Relaxed structures: ThCr2Ge2

Hydrostatic pressure was applied to ThCr2Ge2. The atoms and the lattice relaxed at each pressure.

ThCr2Ge2 (I4/mmm), spin-polarized, relaxed in PBEsol:
{"group": "I4/mmm", "cell": {"a": 4.094, "c": 10.603}, "sites": [["Cr", "4d", 0, 0.5, 0.25], ["Ge", "4e", 0, 0, 0.3804], ["Th", "2a", 0, 0, 0]]}

ThCr2Ge2 (I4/mmm), at 2.5 GPa, spin-polarized, relaxed in PBEsol:
{"group": "I4/mmm", "cell": {"a": 4.065, "c": 10.543}, "sites": [["Cr", "4d", 0, 0.5, 0.25], ["Ge", "4e", 0, 0, 0.3805], ["Th", "2a", 0, 0, 0]]}

ThCr2Ge2 (I4/mmm), at 5 GPa, spin-polarized, relaxed in PBEsol:
{"group": "I4/mmm", "cell": {"a": 4.038, "c": 10.495}, "sites": [["Cr", "4d", 0, 0.5, 0.25], ["Ge", "4e", 0, 0, 0.3806], ["Th", "2a", 0, 0, 0]]}

ThCr2Ge2 (I4/mmm), at 7.5 GPa, spin-polarized, relaxed in PBEsol:
{"group": "I4/mmm", "cell": {"a": 4.012, "c": 10.454}, "sites": [["Cr", "4d", 0, 0.5, 0.25], ["Ge", "4e", 0, 0, 0.3807], ["Th", "2a", 0, 0, 0]]}
